Relaxed structures: Ga3PAsSb

In Ga3PAsSb, every Ga atom was replaced by Al or In. Each began in the structure of Ga3PAsSb, and the atoms and the lattice relaxed within its symmetry.

Al3PAsSb (P3m1), relaxed in r2SCAN (VASP):
{"group": "P3m1", "cell": {"a": 4.081, "c": 40.131}, "sites": [["Al", "1a", 0, 0, 0.0044], ["Al", "1a", 0, 0, 0.2497], ["Al", "1a", 0, 0, 0.5042], ["Al", "1a", 0, 0, 0.7385], ["Al", "1b", "1/3", "2/3", 0.0807], ["Al", "1b", "1/3", "2/3", 0.3423], ["Al", "1b", "1/3", "2/3", 0.5808], ["Al", "1b", "1/3", "2/3", 0.831], ["Al", "1c", "2/3", "1/3", 0.1734], ["Al", "1c", "2/3", "1/3", 0.4231], ["Al", "1c", "2/3", "1/3", 0.6619], ["Al", "1c", "2/3", "1/3", 0.9118], ["As", "1b", "1/3", "2/3", 0.4035], ["As", "1b", "1/3", "2/3", 0.6421], ["As", "1b", "1/3", "2/3", 0.8922], ["As", "1c", "2/3", "1/3", 0.4844], ["P", "1a", 0, 0, 0.0634], ["P", "1a", 0, 0, 0.5633], ["P", "1c", "2/3", "1/3", 0.2324], ["P", "1c", "2/3", "1/3", 0.7211], ["Sb", "1a", 0, 0, 0.316], ["Sb", "1a", 0, 0, 0.8048], ["Sb", "1b", "1/3", "2/3", 0.147], ["Sb", "1c", "2/3", "1/3", 0.978]]}

Al3PAsSb (P3m1), relaxed in PBEsol (VASP):
{"group": "P3m1", "cell": {"a": 4.078, "c": 40.09}, "sites": [["Al", "1a", 0, 0, 0.0045], ["Al", "1a", 0, 0, 0.2496], ["Al", "1a", 0, 0, 0.5043], ["Al", "1a", 0, 0, 0.7384], ["Al", "1b", "1/3", "2/3", 0.0807], ["Al", "1b", "1/3", "2/3", 0.3422], ["Al", "1b", "1/3", "2/3", 0.5808], ["Al", "1b", "1/3", "2/3", 0.8309], ["Al", "1c", "2/3", "1/3", 0.1734], ["Al", "1c", "2/3", "1/3", 0.4231], ["Al", "1c", "2/3", "1/3", 0.6619], ["Al", "1c", "2/3", "1/3", 0.9118], ["As", "1b", "1/3", "2/3", 0.4035], ["As", "1b", "1/3", "2/3", 0.6422], ["As", "1b", "1/3", "2/3", 0.8923], ["As", "1c", "2/3", "1/3", 0.4845], ["P", "1a", 0, 0, 0.0636], ["P", "1a", 0, 0, 0.5635], ["P", "1c", "2/3", "1/3", 0.2325], ["P", "1c", "2/3", "1/3", 0.7212], ["Sb", "1a", 0, 0, 0.3158], ["Sb", "1a", 0, 0, 0.8046], ["Sb", "1b", "1/3", "2/3", 0.1469], ["Sb", "1c", "2/3", "1/3", 0.978]]}

In3PAsSb (P3m1), relaxed in r2SCAN (VASP):
{"group": "P3m1", "cell": {"a": 4.376, "c": 42.997}, "sites": [["As", "1b", "1/3", "2/3", 0.4025], ["As", "1b", "1/3", "2/3", 0.6426], ["As", "1b", "1/3", "2/3", 0.8925], ["As", "1c", "2/3", "1/3", 0.4839], ["In", "1a", 0, 0, 0.004], ["In", "1a", 0, 0, 0.2497], ["In", "1a", 0, 0, 0.5038], ["In", "1a", 0, 0, 0.7397], ["In", "1b", "1/3", "2/3", 0.0811], ["In", "1b", "1/3", "2/3", 0.3412], ["In", "1b", "1/3", "2/3", 0.581], ["In", "1b", "1/3", "2/3", 0.8312], ["In", "1c", "2/3", "1/3", 0.1726], ["In", "1c", "2/3", "1/3", 0.4223], ["In", "1c", "2/3", "1/3", 0.6623], ["In", "1c", "2/3", "1/3", 0.9124], ["P", "1a", 0, 0, 0.0634], ["P", "1a", 0, 0, 0.5634], ["P", "1c", "2/3", "1/3", 0.232], ["P", "1c", "2/3", "1/3", 0.7221], ["Sb", "1a", 0, 0, 0.3155], ["Sb", "1a", 0, 0, 0.8056], ["Sb", "1b", "1/3", "2/3", 0.1469], ["Sb", "1c", "2/3", "1/3", 0.9782]]}

In3PAsSb (P3m1), relaxed in PBEsol (VASP):
{"group": "P3m1", "cell": {"a": 4.357, "c": 42.811}, "sites": [["As", "1b", "1/3", "2/3", 0.4025], ["As", "1b", "1/3", "2/3", 0.6426], ["As", "1b", "1/3", "2/3", 0.8926], ["As", "1c", "2/3", "1/3", 0.4839], ["In", "1a", 0, 0, 0.0043], ["In", "1a", 0, 0, 0.2493], ["In", "1a", 0, 0, 0.5039], ["In", "1a", 0, 0, 0.7394], ["In", "1b", "1/3", "2/3", 0.0808], ["In", "1b", "1/3", "2/3", 0.3412], ["In", "1b", "1/3", "2/3", 0.5809], ["In", "1b", "1/3", "2/3", 0.8312], ["In", "1c", "2/3", "1/3", 0.1728], ["In", "1c", "2/3", "1/3", 0.4224], ["In", "1c", "2/3", "1/3", 0.6624], ["In", "1c", "2/3", "1/3", 0.9125], ["P", "1a", 0, 0, 0.0637], ["P", "1a", 0, 0, 0.5636], ["P", "1c", "2/3", "1/3", 0.2321], ["P", "1c", "2/3", "1/3", 0.7222], ["Sb", "1a", 0, 0, 0.3152], ["Sb", "1a", 0, 0, 0.8054], ["Sb", "1b", "1/3", "2/3", 0.1467], ["Sb", "1c", "2/3", "1/3", 0.9783]]}

Al3PAsSb (P3m1), held on the lattice of Ga3PAsSb, relaxed in r2SCAN (VASP):
{"group": "P3m1", "cell": {"a": 4.065, "c": 39.881}, "sites": [["Al", "1a", 0, 0, 0.0044], ["Al", "1a", 0, 0, 0.2497], ["Al", "1a", 0, 0, 0.5041], ["Al", "1a", 0, 0, 0.7384], ["Al", "1b", "1/3", "2/3", 0.0807], ["Al", "1b", "1/3", "2/3", 0.3423], ["Al", "1b", "1/3", "2/3", 0.5808], ["Al", "1b", "1/3", "2/3", 0.831], ["Al", "1c", "2/3", "1/3", 0.1734], ["Al", "1c", "2/3", "1/3", 0.4231], ["Al", "1c", "2/3", "1/3", 0.6619], ["Al", "1c", "2/3", "1/3", 0.9117], ["As", "1b", "1/3", "2/3", 0.4036], ["As", "1b", "1/3", "2/3", 0.6422], ["As", "1b", "1/3", "2/3", 0.8923], ["As", "1c", "2/3", "1/3", 0.4844], ["P", "1a", 0, 0, 0.0635], ["P", "1a", 0, 0, 0.5634], ["P", "1c", "2/3", "1/3", 0.2325], ["P", "1c", "2/3", "1/3", 0.7211], ["Sb", "1a", 0, 0, 0.316], ["Sb", "1a", 0, 0, 0.8047], ["Sb", "1b", "1/3", "2/3", 0.147], ["Sb", "1c", "2/3", "1/3", 0.978]]}

Al3PAsSb (P3m1), held on the lattice of Ga3PAsSb, relaxed in PBEsol (VASP):
{"group": "P3m1", "cell": {"a": 4.061, "c": 39.816}, "sites": [["Al", "1a", 0, 0, 0.0045], ["Al", "1a", 0, 0, 0.2495], ["Al", "1a", 0, 0, 0.5043], ["Al", "1a", 0, 0, 0.7382], ["Al", "1b", "1/3", "2/3", 0.0806], ["Al", "1b", "1/3", "2/3", 0.3422], ["Al", "1b", "1/3", "2/3", 0.5807], ["Al", "1b", "1/3", "2/3", 0.8309], ["Al", "1c", "2/3", "1/3", 0.1734], ["Al", "1c", "2/3", "1/3", 0.4231], ["Al", "1c", "2/3", "1/3", 0.6619], ["Al", "1c", "2/3", "1/3", 0.9118], ["As", "1b", "1/3", "2/3", 0.4036], ["As", "1b", "1/3", "2/3", 0.6422], ["As", "1b", "1/3", "2/3", 0.8923], ["As", "1c", "2/3", "1/3", 0.4846], ["P", "1a", 0, 0, 0.0638], ["P", "1a", 0, 0, 0.5636], ["P", "1c", "2/3", "1/3", 0.2326], ["P", "1c", "2/3", "1/3", 0.7212], ["Sb", "1a", 0, 0, 0.3158], ["Sb", "1a", 0, 0, 0.8045], ["Sb", "1b", "1/3", "2/3", 0.1469], ["Sb", "1c", "2/3", "1/3", 0.978]]}
